Relaxed structures: TbTi2Ga4

In TbTi2Ga4, one Ti atom in 8 was replaced by Zr or Nb. All runs used one cell of 28 atoms, in which the atoms and the lattice relaxed.

Nb substituting for Ti in TbTi2Ga4 (I4/mmm), 1 in 8, spin-polarized, relaxed in PBEsol (our DFT code):
{"group": "I-42m", "cell": {"a": 9.445, "c": 10.779}, "sites": [["Ga", "16j", 0.053, 0.2494, 0.1259], ["Ga", "16j", 0.0536, 0.2513, 0.6255], ["Nb", "2b", 0, 0, 0.5], ["Tb", "8i", 0.2495, 0.2495, 0.3768], ["Ti", "2a", 0, 0, 0], ["Ti", "4c", 0, 0.5, 0], ["Ti", "4d", 0, 0.5, 0.25], ["Ti", "4e", 0, 0, 0.2511]]}

Nb substituting for Ti in TbTi2Ga4 (I4/mmm), 1 in 8, spin-polarized, relaxed in r2SCAN (VASP) (doubtful):
{"group": "I-42m", "cell": {"a": 9.481, "c": 11.039}, "sites": [["Ga", "16j", 0.0551, 0.2508, 0.6244], ["Ga", "16j", 0.0558, 0.2503, 0.1253], ["Nb", "2b", 0, 0, 0.5], ["Tb", "8i", 0.2498, 0.2498, 0.3753], ["Ti", "2a", 0, 0, 0], ["Ti", "4c", 0, 0.5, 0], ["Ti", "4d", 0, 0.5, 0.25], ["Ti", "4e", 0, 0, 0.2504]]}
